Crystal record: Hf2SSe3 (P2/m)

The starting structure is that of HfSe2 (P-3m1), with 1/4 of the Se replaced by S in one ordered arrangement.

Structure relaxed by HSE06+D3 in the program VASP. Also run on that structure: the hybrid HISS+SOC (our DFT code). Relaxed separately: r2SCAN+D3(BJ) (our DFT code).

Computing times, on virtual CPUs of a shared AMD EPYC server
Method | k-points | One run
HSE06+D3 (VASP) | 3×5×2 | not given
r2SCAN+D3(BJ) (our DFT code) | 4×7×2 | 78 s on 1 CPU
MS-PBEl (VASP) | 4×7×2 | not given
r2SCAN (our DFT code) | 4×7×2 | 47 s on 1 CPU
HISS+SOC (our DFT code) | 3×5×2 | 4.1 min on 8 CPUs
One run is the wall time to compute the 12-atom cell from scratch, at fixed geometry with those k-points, plus any analysis of its bands, orbitals and charges, which differs between methods. Semilocal runs correct the energies, forces and stresses of HSE06+D3 (VASP) and HISS+SOC (our DFT code) for a coarse k-mesh, and a single run's time leaves them out.

The formation energy's elemental references include the S8 molecule. HSE06+D3 (VASP): In tests on layered crystals, this functional mostly had a layer's own lattice within 1%, but put the layers 2 to 3% too far apart. HISS is a doubly range-separated hybrid on PBE, with exact exchange only at middle range. The HSE06+D3 k-mesh is coarse, which can put its gap about 0.05 eV off.

The crystal is monoclinic (P2/m). Its primitive cell in fractional coordinates:
a, b, c = 6.296, 3.706, 12.829 Å; α, β, γ = 90°, 90.16°, 90°
S 0.7833 0 0.1665
S 0.2167 0 0.8335
Se 0.2535 0.5 0.0809
Se 0.7529 0.5 0.414
Se 0.2516 0 0.334
Se 0.7484 0 0.666
Se 0.2471 0.5 0.586
Se 0.7465 0.5 0.9191
Hf 0 0 0
Hf 0.0022 0.5 0.2477
Hf 0 0 0.5
Hf 0.9978 0.5 0.7523

Property | HSE06+D3 | r2SCAN+D3(BJ) | HISS+SOC
Band gap (eV) | 1.18 | 0.84 | 1.36
Formation energy (eV/atom) | n/a | −1.636 | n/a
Volume per atom (Å³) | 24.94 | 24.59 | n/a
Harmonic-mean electron mass (m_e) | 0.467 | 0.486 | 0.480
Harmonic-mean hole mass (m_e) | 0.28 | 0.29 | 0.28

In HSE06+D3 the gap is indirect; the valence edge is mainly Se p. LDA in the program VASP disagrees on the band gap, giving 0.35 eV. Local-orbital LDA in the program SIESTA disagrees on the band gap, giving 0.41 eV.

The measured band gap is 1.349 eV at 300 K (Lin et al., 2022; on samples of about this composition whose sites are disordered), while HSE06+D3 gives 1.18 eV.

At 0 K, rVV10 in our DFT code finds no imaginary vibration at the zone centre.